Crystal record: Ca2HfZrIn12 (I4/mmm)

Ca2HfZrIn12 was modelled from CaHfIn6 (P4/mmm; itself made from LaIn3 by substitution) by replacing 50% of the Hf by Zr in an ordered pattern.

Method
Structure relaxed by PBEsol in the program Quantum ESPRESSO. Relaxed separately: the machine-learned potential PET-OMat-S.

Computing times, on virtual CPUs of a shared server
Method | k-points | One run
PBEsol (Quantum ESPRESSO) | 5×5×5 | 3.5 min on 16 CPUs
PET-OMat-S | n/a | under 1 s on 1 CPU
One run is the wall time to compute the 16-atom cell from scratch, at fixed geometry with those k-points, plus any analysis of its bands, orbitals and charges, which differs between methods.

The density of states is a broadened average over interpolated bands, and can be 20% or more from the value at the Fermi level itself. The k-mesh alone can make changes of about 3% in the density of states, so its trend here is hardly resolved.

Structure
data_Ca2HfZrIn12
_symmetry_space_group_name_H-M 'I4/mmm'
_symmetry_Int_Tables_number 139
_cell_length_a 6.372
_cell_length_b 6.372
_cell_length_c 18.134
_cell_angle_alpha 90
_cell_angle_beta 90
_cell_angle_gamma 90
loop_
_atom_site_label
_atom_site_fract_x
_atom_site_fract_y
_atom_site_fract_z
Ca1 0 0 0.2498
In1 0.2502 0.2502 0.1212
In2 0 0.5 0
In3 0 0.5 0.25
Zr1 0 0 0
Hf1 0 0 0.5

Stability
At 0 K, PET-OMat-S finds no imaginary vibration in a supercell of 64 atoms.

Properties
Property | PBEsol | PET-OMat-S
Formation energy (eV/atom) | −0.281 | −0.244
Volume per atom (Å³) | 23.01 | 24.59
Bulk modulus (GPa) | n/a | 50
Density of states within 0.4 eV of E_F (states/eV per atom) | 0.46 | n/a

It has no band gap in PBEsol.